Relaxed structures: GeCrTe3

One point defect at a time was put into a sheet of GeCrTe3: Cr vacancy; Te-on-Cr antisite; Te vacancy. The perfect cell has 30 atoms. Its lattice was held, and the atoms relaxed.

A sheet of GeCrTe3, spin-polarized, relaxed in r2SCAN (VASP):
30
Lattice="0 11.9337 0 -10.3349 -5.9668 0 0 0 16.4175" pbc="T T F"
Te -9.066 -3.77 6.477
Te -5.621 -2.197 6.477
Te -9.427 0 6.477
Te -2.537 0 6.477
Te -5.621 2.197 6.477
Te -9.066 3.77 6.477
Te -2.176 3.77 6.477
Te -5.982 5.967 6.477
Te -2.176 8.164 6.477
Ge -6.89 0 7.019
Ge 0 0 7.019
Ge -3.445 5.967 7.019
Cr -6.89 -3.978 8.209
Cr -3.445 -1.989 8.209
Cr -3.445 1.989 8.209
Cr -6.89 3.978 8.209
Cr 0 3.978 8.209
Cr 0 7.956 8.209
Ge -6.89 0 9.398
Ge 0 0 9.398
Ge -3.445 5.967 9.398
Te -8.158 -2.197 9.94
Te -4.353 0 9.94
Te -8.158 2.197 9.94
Te -1.269 2.197 9.94
Te -4.714 3.77 9.94
Te -7.798 5.967 9.94
Te -0.908 5.967 9.94
Te -4.714 8.164 9.94
Te -1.269 9.736 9.94

A neutral Cr vacancy in a sheet of GeCrTe3, 30-atom cell, spin-polarized, relaxed in r2SCAN (VASP):
29
Lattice="0 11.9337 0 -10.3349 -5.9668 0 0 0 16.4175" pbc="T T F"
Te -9.194 -3.723 6.331
Te -5.517 -2.109 6.331
Te -5.958 5.833 6.331
Te -9.407 -0.01 6.475
Te -2.576 -0.027 6.492
Te -5.625 2.245 6.492
Te -2.133 3.749 6.492
Te -9.067 3.792 6.475
Te -2.195 8.152 6.475
Ge -10.328 -5.925 7.013
Ge -6.857 -0.027 7.013
Ge -3.485 5.951 7.013
Cr -10.274 -2.024 8.209
Cr -3.506 -2.024 8.209
Cr -3.445 1.989 8.216
Cr -6.89 4.048 8.209
Cr 0 7.956 8.202
Ge -6.923 -0.027 9.405
Ge -10.295 5.951 9.405
Ge -3.451 6.009 9.405
Te -4.373 -0.01 9.943
Te -8.155 2.245 9.926
Te -1.25 2.185 9.943
Te -4.713 3.792 9.943
Te -0.869 5.94 9.926
Te -1.312 9.716 9.926
Te -8.262 -2.109 10.086
Te -7.822 5.833 10.086
Te -4.586 8.21 10.086

A neutral Te-on-Cr antisite in a sheet of GeCrTe3, 30-atom cell, spin-polarized, relaxed in r2SCAN (VASP):
30
Lattice="0 11.9337 0 -10.3349 -5.9668 0 0 0 16.4175" pbc="T T F"
Te -9.257 -3.715 6.334
Te -5.479 -2.06 6.334
Te -5.935 5.774 6.334
Te -9.44 -0.003 6.446
Te -9.057 3.76 6.446
Te -2.173 8.177 6.446
Te -2.509 0.021 6.461
Te -5.617 2.162 6.461
Te -2.209 3.784 6.461
Ge -6.916 -0.005 7.015
Ge -10.317 5.947 7.015
Ge -3.437 5.992 7.015
Te -6.89 -3.978 8.209
Cr -3.377 -1.95 8.209
Cr -3.445 1.989 8.222
Cr -6.89 3.9 8.209
Cr -0.068 4.017 8.209
Cr 0 7.956 8.195
Ge -6.864 -0.005 9.403
Ge -0.008 0.025 9.403
Ge -3.463 5.947 9.403
Te -4.34 -0.003 9.972
Te -8.163 2.162 9.956
Te -1.272 2.21 9.972
Te -4.723 3.76 9.972
Te -0.936 5.988 9.956
Te -1.236 9.75 9.956
Te -8.301 -2.06 10.083
Te -7.845 5.774 10.083
Te -4.523 8.219 10.083

A neutral Te vacancy in a sheet of GeCrTe3, 30-atom cell, spin-polarized, relaxed in r2SCAN (VASP):
29
Lattice="0 11.9337 0 -10.3349 -5.9668 0 0 0 16.4175" pbc="T T F"
Te -9.132 -3.71 6.509
Te -5.623 -2.195 6.476
Te -9.446 0.012 6.521
Te -2.556 0.086 6.509
Te -5.622 2.22 6.521
Te -9.084 3.801 6.493
Te -5.948 6 6.515
Te -2.222 8.151 6.515
Ge -3.272 5.668 6.583
Ge -6.887 -0.006 7.042
Ge -0.017 0.029 7.041
Cr -6.886 -3.953 8.217
Cr -3.468 -1.98 8.217
Cr -6.899 4.013 8.215
Cr -0.026 7.981 8.215
Cr -10.21 -1.958 8.357
Cr -3.535 1.896 8.357
Ge -3.4 5.889 9.003
Ge -6.915 0.043 9.426
Ge -0.016 0.028 9.415
Te -4.728 3.817 9.941
Te -0.941 6.003 9.941
Te -4.661 8.073 9.853
Te -8.079 -2.206 10.033
Te -4.385 -0.073 10.033
Te -8.18 2.234 9.962
Te -1.297 2.247 9.951
Te -7.808 5.999 9.957
Te -1.291 9.762 9.957

A neutral Te vacancy in a sheet of GeCrTe3, 30-atom cell, spin-polarized, relaxed in PBEsol (GPAW):
29
Lattice="0 11.737 0 -10.1645 -5.8685 0 0 0 16.4175" pbc="T T F"
Te -8.947 -3.608 6.539
Te -5.501 -2.209 6.504
Te -9.347 0.019 6.544
Te -2.566 0.076 6.539
Te -5.508 2.236 6.544
Te -8.908 3.691 6.532
Ge -3.174 5.498 6.616
Te -5.848 5.889 6.578
Te -2.176 8.009 6.578
Ge -6.772 -0.008 7.018
Ge -0.016 0.028 7.026
Cr -6.773 -3.887 8.219
Cr -3.412 -1.947 8.219
Cr -6.784 3.944 8.223
Cr -0.024 7.847 8.223
Cr -10.069 -1.91 8.336
Cr -3.476 1.897 8.336
Ge -3.343 5.791 9.034
Ge -6.801 0.043 9.416
Ge -0.022 0.038 9.412
Te -4.613 7.99 9.837
Te -8.071 2.242 9.926
Te -1.309 2.267 9.908
Te -4.687 3.71 9.941
Te -7.632 5.902 9.92
Te -0.869 5.914 9.941
Te -1.295 9.561 9.92
Te -7.986 -2.212 9.974
Te -4.256 -0.058 9.974
